Relaxed structures: In2GaP2As

Films of In2GaP2As with (100) faces were cut to different thicknesses. Each has the bulk's composition, and bare surfaces. Indices refer to the conventional cell of the ordered crystal (I-4m2). The in-plane lattice was held at the bulk's, and all atoms relaxed.

In2GaP2As (I-4m2), relaxed in HSE06:
{"group": "I-4m2", "cell": {"a": 4.109, "c": 17.554}, "sites": [["As", "2d", 0, 0.5, 0.75], ["Ga", "2b", 0, 0, 0.5], ["In", "4e", 0, 0, 0.159], ["P", "4f", 0, 0.5, 0.073]]}

The (100) surface of In2GaP2As (I-4m2), 4.1 Å film, relaxed in HSE06:
12
Lattice="17.5855 0 0 0 4.1053 0 0 0 15.0466" pbc="T T F"
As 4.273 0 5.137
In 5.549 2.053 6.053
P 10.852 0 6.569
Ga 8.622 0 7.074
In 2.748 0 7.228
P 16.317 0 7.52
P 7.524 2.053 7.527
In 11.541 2.053 7.819
Ga 17.415 2.053 7.973
P 2.059 2.053 8.478
In 14.342 0 8.994
As 13.065 2.053 9.91

The (100) surface of In2GaP2As (I-4m2), 4.1 Å film, relaxed in PBEsol:
12
Lattice="17.4695 0 0 0 4.0931 0 0 0 15.0466" pbc="T T F"
As 4.303 0 5.274
In 5.536 2.047 6.259
P 10.718 0 6.497
Ga 8.547 0 7.213
In 2.722 0 7.316
P 16.216 0 7.273
In 11.456 2.047 7.73
P 7.482 2.047 7.773
Ga 17.281 2.047 7.833
P 1.983 2.047 8.549
In 14.27 0 8.787
As 13.038 2.047 9.773

The (100) surface of In2GaP2As (I-4m2), 4.1 Å film, relaxed in r2SCAN:
12
Lattice="17.5649 0 0 0 4.1053 0 0 0 15.0466" pbc="T T F"
As 4.267 0 5.136
In 5.539 2.053 6.061
P 10.837 0 6.565
Ga 8.613 0 7.074
In 2.743 0 7.227
P 16.305 0 7.518
P 7.522 2.053 7.529
In 11.525 2.053 7.82
Ga 17.396 2.053 7.972
P 2.054 2.053 8.481
In 14.321 0 8.986
As 13.05 2.053 9.91

The (100) surface of In2GaP2As (I-4m2), 6.1 Å film, relaxed in HSE06:
18
Lattice="17.5855 0 0 0 4.1053 0 0 0 17.0931" pbc="T T F"
As 4.347 0 6.142
P 16.359 0 6.311
P 10.019 0 6.377
In 5.755 2.053 6.806
In 11.373 2.053 6.826
Ga 17.435 2.053 6.91
In 3.12 0 8.547
Ga 8.96 0 8.547
In 15.032 0 8.547
P 1.56 2.053 8.547
P 7.624 2.053 8.547
As 13.378 2.053 8.547
Ga 17.435 2.053 10.183
In 5.755 2.053 10.287
In 11.373 2.053 10.267
P 10.019 0 10.716
P 16.359 0 10.782
As 4.347 0 10.952

The (100) surface of In2GaP2As (I-4m2), 6.1 Å film, relaxed in PBEsol:
18
Lattice="17.4695 0 0 0 4.0931 0 0 0 17.0931" pbc="T T F"
As 4.304 0 6.135
P 16.249 0 6.299
P 9.933 0 6.372
In 5.71 2.047 6.823
In 11.291 2.047 6.844
Ga 17.319 2.047 6.922
In 3.119 0 8.547
Ga 8.915 0 8.547
In 14.965 0 8.547
P 1.56 2.047 8.547
P 7.585 2.047 8.547
As 13.308 2.047 8.547
In 11.291 2.047 10.249
Ga 17.319 2.047 10.171
In 5.71 2.047 10.27
P 9.933 0 10.721
P 16.249 0 10.794
As 4.304 0 10.958

The (100) surface of In2GaP2As (I-4m2), 6.1 Å film, relaxed in r2SCAN:
18
Lattice="17.5649 0 0 0 4.1053 0 0 0 17.0931" pbc="T T F"
As 4.337 0 6.138
P 16.349 0 6.304
P 9.997 0 6.377
In 5.747 2.053 6.802
In 11.356 2.053 6.826
Ga 17.418 2.053 6.909
In 3.119 0 8.547
Ga 8.949 0 8.547
In 15.026 0 8.547
P 1.554 2.053 8.547
P 7.617 2.053 8.547
As 13.368 2.053 8.547
Ga 17.418 2.053 10.184
In 5.747 2.053 10.292
In 11.356 2.053 10.267
P 9.997 0 10.716
P 16.349 0 10.789
As 4.337 0 10.955

The (100) surface of In2GaP2As (I-4m2), 8.2 Å film, relaxed in HSE06:
24
Lattice="17.5855 0 0 0 4.1053 0 0 0 19.1397" pbc="T T F"
As 4.364 0 6.167
P 16.466 0 6.244
P 9.919 0 6.372
In 11.24 2.053 6.908
In 5.694 2.053 7.002
Ga 17.45 2.053 6.993
In 14.926 0 8.284
In 3.008 0 8.439
Ga 8.866 0 8.495
As 13.314 2.053 8.461
P 1.491 2.053 8.676
P 7.567 2.053 8.677
P 10.284 0 10.464
P 16.36 0 10.463
Ga 0.073 2.053 10.644
As 4.521 0 10.679
In 11.801 2.053 10.701
In 6.133 2.053 10.856
Ga 8.657 0 12.146
In 14.487 0 12.138
In 2.447 0 12.232
P 1.126 2.053 12.767
P 7.673 2.053 12.896
As 13.157 2.053 12.972

The (100) surface of In2GaP2As (I-4m2), 8.2 Å film, relaxed in PBEsol:
24
Lattice="17.4695 0 0 0 4.0931 0 0 0 19.1397" pbc="T T F"
As 4.316 0 6.172
P 16.368 0 6.236
P 9.833 0 6.366
In 11.153 2.047 6.929
In 5.639 2.047 7.031
Ga 17.336 2.047 7.012
In 14.849 0 8.284
In 2.996 0 8.456
Ga 8.811 0 8.494
As 13.238 2.047 8.459
P 1.485 2.047 8.694
P 7.527 2.047 8.682
P 10.22 0 10.445
P 16.262 0 10.458
Ga 0.076 2.047 10.646
As 4.504 0 10.68
In 11.731 2.047 10.684
In 6.114 2.047 10.856
Ga 8.602 0 12.128
In 14.374 0 12.109
In 2.419 0 12.211
P 1.099 2.047 12.774
P 7.634 2.047 12.904
As 13.051 2.047 12.968

The (100) surface of In2GaP2As (I-4m2), 8.2 Å film, relaxed in r2SCAN:
24
Lattice="17.5649 0 0 0 4.1053 0 0 0 19.1397" pbc="T T F"
As 4.347 0 6.17
P 16.468 0 6.24
P 9.889 0 6.37
In 11.217 2.053 6.903
In 5.681 2.053 7
Ga 17.441 2.053 6.995
In 14.918 0 8.277
As 13.303 2.053 8.446
In 3.009 0 8.453
Ga 8.852 0 8.494
P 1.487 2.053 8.685
P 7.56 2.053 8.675
P 10.27 0 10.454
P 16.342 0 10.465
Ga 0.069 2.053 10.645
As 4.52 0 10.694
In 11.791 2.053 10.687
In 6.136 2.053 10.862
Ga 8.658 0 12.144
In 14.464 0 12.14
In 2.435 0 12.237
P 1.107 2.053 12.77
P 7.685 2.053 12.9
As 13.129 2.053 12.969
